Relaxed structures: V3GaN

In V3GaN, every Ga atom was replaced by Al, Fe or In. Each began in the structure of V3GaN, and the atoms and the lattice relaxed within its symmetry.

V3GaN (Cmcm), relaxed in r2SCAN (our DFT code):
{"group": "Cmcm", "cell": {"a": 2.965, "b": 10.136, "c": 7.819}, "sites": [["Ga", "4c", 0, 0.2578, 0.25], ["N", "4a", 0, 0, 0], ["V", "4c", 0, 0.0347, 0.75], ["V", "8f", 0, 0.3734, 0.5443]]}

V3GaN (Cmcm), relaxed in PBEsol (Quantum ESPRESSO):
{"group": "Cmcm", "cell": {"a": 2.923, "b": 10.111, "c": 7.826}, "sites": [["Ga", "4c", 0, 0.2565, 0.25], ["N", "4a", 0, 0, 0], ["V", "4c", 0, 0.0335, 0.75], ["V", "8f", 0, 0.3737, 0.5405]]}

V3GaN (Cmcm), relaxed in HSE06 (our DFT code):
{"group": "Cmcm", "cell": {"a": 2.967, "b": 10.076, "c": 7.733}, "sites": [["Ga", "4c", 0, 0.2588, 0.25], ["N", "4a", 0, 0, 0], ["V", "4c", 0, 0.0342, 0.75], ["V", "8f", 0, 0.3747, 0.5467]]}

V3AlN (Cmcm), relaxed in HSE06 (our DFT code):
{"group": "Cmcm", "cell": {"a": 2.927, "b": 10.228, "c": 7.8}, "sites": [["Al", "4c", 0, 0.259, 0.25], ["N", "4a", 0, 0, 0], ["V", "4c", 0, 0.029, 0.75], ["V", "8f", 0, 0.3753, 0.5453]]}

V3FeN (Cmcm), relaxed in HSE06 (our DFT code):
{"group": "Cmcm", "cell": {"a": 2.818, "b": 9.906, "c": 7.656}, "sites": [["Fe", "4c", 0, 0.2548, 0.25], ["N", "4a", 0, 0, 0], ["V", "4c", 0, 0.0521, 0.75], ["V", "8f", 0, 0.3677, 0.5548]]}

V3InN (Cmcm), relaxed in PBEsol (Quantum ESPRESSO):
{"group": "Cmcm", "cell": {"a": 3.001, "b": 11.133, "c": 7.856}, "sites": [["In", "4c", 0, 0.2612, 0.25], ["N", "4a", 0, 0, 0], ["V", "4c", 0, 0.0245, 0.75], ["V", "8f", 0, 0.3921, 0.5474]]}

V3InN (Cmcm), relaxed in HSE06 (our DFT code):
{"group": "Cmcm", "cell": {"a": 3.095, "b": 11.151, "c": 7.776}, "sites": [["In", "4c", 0, 0.261, 0.25], ["N", "4a", 0, 0, 0], ["V", "4c", 0, 0.0213, 0.75], ["V", "8f", 0, 0.3979, 0.5517]]}

V3AlN (Cmcm), held on the lattice of V3GaN, relaxed in r2SCAN (our DFT code):
{"group": "Cmcm", "cell": {"a": 2.965, "b": 10.137, "c": 7.818}, "sites": [["Al", "4c", 0, 0.2564, 0.25], ["N", "4a", 0, 0, 0], ["V", "4c", 0, 0.0334, 0.75], ["V", "8f", 0, 0.3735, 0.5418]]}

V3AlN (Cmcm), held on the lattice of V3GaN, relaxed in PBEsol (Quantum ESPRESSO):
{"group": "Cmcm", "cell": {"a": 2.923, "b": 10.111, "c": 7.826}, "sites": [["Al", "4c", 0, 0.2558, 0.25], ["N", "4a", 0, 0, 0], ["V", "4c", 0, 0.0312, 0.75], ["V", "8f", 0, 0.3739, 0.5387]]}

V3AlN (Cmcm), held on the lattice of V3GaN, relaxed in HSE06 (our DFT code):
{"group": "Cmcm", "cell": {"a": 2.968, "b": 10.078, "c": 7.731}, "sites": [["Al", "4c", 0, 0.2581, 0.25], ["N", "4a", 0, 0, 0], ["V", "4c", 0, 0.0321, 0.75], ["V", "8f", 0, 0.3746, 0.5467]]}
